Relaxed structures: LaVO3

In LaVO3, the spins of the V atoms were started parallel, alternating in sign from one plane of V to the next, or absent. Indices refer to the conventional cell of the ordered crystal (Pnma). The atoms, the lattice and the sizes of the moments relaxed in each state.

LaVO3 (Pnma), spins ferromagnetic, relaxed in PBE (VASP):
{"group": "Pnma", "cell": {"a": 5.591, "b": 7.888, "c": 5.546}, "sites": [["La", "4c", 0.0359, 0.25, 0.9932], ["O", "4c", 0.0172, 0.75, 0.5766], ["O", "8d", 0.2144, 0.5405, 0.2144], ["V", "4b", 0, 0, 0.5]]}

LaVO3 (started in Pnma), spins alternating (001) planes, relaxed in PBE (VASP):
{"group": "P2_1/m", "cell": {"a": 5.566, "b": 7.727, "c": 5.65, "beta": 90.03}, "sites": [["La", "2e", 0.0092, 0.25, 0.96], ["La", "2e", 0.4906, 0.25, 0.46], ["O", "2e", 0.0646, 0.75, 0.4897], ["O", "2e", 0.4356, 0.75, 0.9898], ["O", "4f", 0.2109, 0.0365, 0.2121], ["O", "4f", 0.2891, 0.0365, 0.712], ["V", "2b", 0.5, 0, 0], ["V", "2c", 0, 0, 0.5]]}

LaVO3 (Pnma), spins alternating (010) planes, relaxed in PBE (VASP):
{"group": "Pnma", "cell": {"a": 5.555, "b": 7.924, "c": 5.527}, "sites": [["La", "4c", 0.0347, 0.75, 0.9951], ["O", "4c", 0.0146, 0.25, 0.5705], ["O", "8d", 0.2143, 0.0375, 0.2141], ["V", "4b", 0, 0, 0.5]]}

LaVO3 (started in Pnma), spins alternating (110) planes, relaxed in PBE (VASP):
{"group": "P2_1/c", "cell": {"a": 5.548, "b": 5.591, "c": 9.583, "beta": 125.36}, "sites": [["La", "4e", 0.2424, 0.0383, 0.2499], ["O", "4e", 0.1765, 0.2176, 0.9642], ["O", "4e", 0.2512, 0.7171, 0.9641], ["O", "4e", 0.3186, 0.0101, 0.7506], ["V", "2b", 0.5, 0, 0], ["V", "2c", 0, 0, 0.5]]}

LaVO3 (Pnma), no spin, relaxed in PBE (VASP):
{"group": "Pnma", "cell": {"a": 5.529, "b": 7.79, "c": 5.515}, "sites": [["La", "4c", 0.0298, 0.25, 0.9958], ["O", "4c", 0.0053, 0.75, 0.5548], ["O", "8d", 0.2216, 0.5289, 0.2213], ["V", "4b", 0, 0, 0.5]]}
